Relaxed structures: Ti5Te4

Films of Ti5Te4 with (101) faces were cut to different thicknesses. Each has the bulk's composition, and bare surfaces. The in-plane lattice was held at the bulk's, and all atoms relaxed.

The (101) surface of Ti5Te4 (I4/m), 3.4 Å film, relaxed in r2SCAN:
9
Lattice="7.4474 -0.0071 0 -0.4671 7.4328 0 0 0 15.5779" pbc="T T F"
Te 6.256 3.077 5.881
Te 3.545 7.247 6.69
Ti 5.504 5.391 7.134
Ti 0.541 6.806 7.655
Ti 6.527 0.859 7.789
Ti 4.597 2.351 7.923
Ti 7.082 3.759 8.444
Te 1.594 1.91 8.888
Te 6.33 6.073 9.697

The (101) surface of Ti5Te4 (I4/m), 3.4 Å film, relaxed in PBEsol:
9
Lattice="7.3587 0 0 -0.4546 7.3447 0 0 0 15.5779" pbc="T T F"
Te 6.202 3.034 5.901
Te 3.515 7.218 6.728
Ti 5.393 5.307 7.165
Ti 0.528 6.664 7.612
Ti 6.45 0.855 7.789
Ti 4.558 2.39 7.966
Ti 7.052 3.747 8.413
Te 1.571 1.835 8.85
Te 6.242 6.019 9.677

The (101) surface of Ti5Te4 (I4/m), 6.9 Å film, relaxed in r2SCAN:
18
Lattice="7.4474 -0.0071 0 -0.4671 7.4328 0 0 0 19.0165" pbc="T T F"
Te 5.328 3.016 6.725
Ti 1.495 0.03 7.021
Ti 6.055 5.633 7.087
Te 3.689 6.802 7.17
Te 1.404 2.526 7.9
Ti 6.544 0.846 7.978
Ti 3.876 1.616 8.813
Te 0.405 5.906 9.044
Ti 6.506 3.561 9.331
Ti 5.159 6.454 9.685
Te 3.812 4.117 9.973
Ti 0.808 0.974 10.203
Ti 5.588 1.736 11.038
Te 3.281 0.064 11.117
Te 0.528 3.221 11.847
Ti 5.611 4.383 11.929
Ti 3.19 2.559 11.995
Te 6.337 7 12.291

The (101) surface of Ti5Te4 (I4/m), 6.9 Å film, relaxed in PBEsol:
18
Lattice="7.3587 0 0 -0.4546 7.3447 0 0 0 19.0165" pbc="T T F"
Te 5.194 2.946 6.773
Ti 1.518 0.044 7.051
Ti 6.075 5.52 7.1
Te 3.683 6.64 7.257
Te 1.358 2.544 7.877
Ti 6.477 0.81 7.965
Ti 3.788 1.546 8.837
Te 0.436 5.864 9.086
Ti 6.414 3.531 9.282
Ti 5.121 6.377 9.735
Te 3.741 4.044 9.931
Ti 0.844 1.018 10.179
Te 3.273 0.02 11.139
Ti 5.513 1.753 11.051
Te 0.494 3.268 11.759
Ti 5.461 4.388 11.917
Ti 3.114 2.519 11.966
Te 6.342 6.962 12.243

The (101) surface of Ti5Te4 (I4/m), 10.3 Å film, relaxed in r2SCAN:
27
Lattice="7.4474 -0.0071 0 -0.4671 7.4328 0 0 0 22.4551" pbc="T T F"
Te 5.26 2.95 6.632
Ti 1.505 0.034 6.978
Ti 5.997 5.565 7.05
Te 3.647 6.73 7.234
Te 1.444 2.571 7.775
Ti 6.581 0.795 7.87
Ti 3.883 1.637 8.765
Te 0.325 5.902 8.962
Ti 6.499 3.455 9.112
Ti 5.128 6.493 9.712
Ti 0.819 1.01 10.065
Te 4.07 3.982 10.279
Te 3.271 0.093 10.953
Ti 5.606 1.724 11.228
Te 0.493 3.362 11.502
Te 6.674 6.899 12.176
Ti 2.945 2.446 12.39
Ti 5.617 4.389 12.743
Ti 4.245 7.427 13.343
Te 2.972 4.986 13.493
Ti 7.328 1.811 13.69
Ti 4.631 2.654 14.585
Te 2.32 0.884 14.68
Te 7.098 4.151 15.221
Ti 4.747 5.316 15.405
Ti 2.259 3.422 15.477
Te 5.952 0.498 15.824

The (101) surface of Ti5Te4 (I4/m), 10.3 Å film, relaxed in PBEsol:
27
Lattice="7.3587 0 0 -0.4546 7.3447 0 0 0 22.4551" pbc="T T F"
Te 5.136 2.917 6.731
Ti 1.486 0.061 7.039
Ti 5.973 5.502 7.093
Te 3.616 6.614 7.389
Te 1.382 2.579 7.841
Ti 6.476 0.794 7.94
Ti 3.802 1.618 8.845
Te 0.337 5.859 9.02
Ti 6.383 3.45 9.171
Ti 5.087 6.4 9.849
Ti 0.83 1.036 10.127
Te 3.947 3.944 10.266
Te 3.223 0.034 10.976
Ti 5.541 1.709 11.228
Te 0.5 3.384 11.48
Te 6.679 6.819 12.189
Ti 2.893 2.382 12.328
Ti 5.539 4.363 12.606
Ti 4.243 7.313 13.284
Te 2.931 4.904 13.435
Ti -0.08 1.801 13.61
Ti 4.605 2.624 14.515
Te 2.34 0.839 14.615
Te 7.011 4.149 15.067
Ti 2.236 3.358 15.416
Ti 4.654 5.26 15.362
Te 5.945 0.501 15.724

The (101) surface of Ti5Te4 (I4/m), 13.8 Å film, relaxed in r2SCAN:
36
Lattice="7.4474 -0.0071 0 -0.4671 7.4328 0 0 0 25.8937" pbc="T T F"
Te 5.274 2.927 6.591
Ti 1.547 0.004 6.919
Ti 6.064 5.531 7.024
Te 3.692 6.693 7.16
Te 1.456 2.538 7.711
Ti 6.606 0.769 7.819
Ti 3.914 1.586 8.699
Te 0.397 5.901 8.933
Ti 6.537 3.464 9.072
Ti 5.172 6.44 9.634
Ti 0.862 1.006 10.032
Te 4.037 3.962 10.166
Te 3.328 0.089 10.965
Ti 5.659 1.723 11.061
Te 0.569 3.376 11.439
Te 6.588 6.868 12.107
Ti 3.034 2.516 12.315
Ti 5.611 4.262 12.444
Ti 4.68 0.052 13.45
Ti 7.257 1.798 13.579
Te 3.236 4.878 13.787
Te 2.274 0.945 14.455
Ti 4.632 2.591 14.833
Te 6.962 4.225 14.928
Te 6.253 0.352 15.728
Ti 1.981 3.315 15.861
Ti 4.652 5.307 16.26
Ti 3.753 0.85 16.822
Te 1.979 5.853 16.96
Ti 6.377 2.728 17.195
Ti 3.684 3.545 18.075
Te 1.387 1.783 18.183
Te 6.131 5.054 18.733
Ti 3.759 6.216 18.87
Ti 1.296 4.317 18.975
Te 5.017 1.387 19.303

The (101) surface of Ti5Te4 (I4/m), 13.8 Å film, relaxed in PBEsol:
36
Lattice="7.3587 0 0 -0.4546 7.3447 0 0 0 25.8937" pbc="T T F"
Te 5.139 2.904 6.734
Ti 1.51 0.048 7.014
Ti 6.011 5.48 7.11
Te 3.638 6.602 7.344
Te 1.39 2.56 7.831
Ti 6.495 0.779 7.931
Ti 3.817 1.576 8.837
Te 0.39 5.873 9.025
Ti 6.412 3.463 9.161
Ti 5.107 6.378 9.784
Ti 0.859 1.04 10.135
Te 3.927 3.939 10.215
Te 3.271 0.041 11.039
Ti 5.559 1.731 11.178
Te 0.547 3.409 11.468
Te 6.579 6.814 12.15
Ti 2.953 2.464 12.317
Ti 5.516 4.293 12.45
Ti 4.201 7.324 13.443
Ti 7.219 1.809 13.577
Te 3.139 4.803 13.743
Te 2.266 0.863 14.426
Ti 4.613 2.542 14.716
Te 6.901 4.232 14.854
Te 6.245 0.333 15.679
Ti 1.954 3.233 15.759
Ti 4.61 5.239 16.11
Ti 3.76 0.81 16.732
Te 1.969 5.745 16.869
Ti 6.355 2.697 17.057
Ti 3.677 3.493 17.962
Te 1.424 1.713 18.063
Te 6.079 5.016 18.55
Ti 3.706 6.137 18.784
Ti 1.303 4.225 18.88
Te 5.033 1.368 19.16
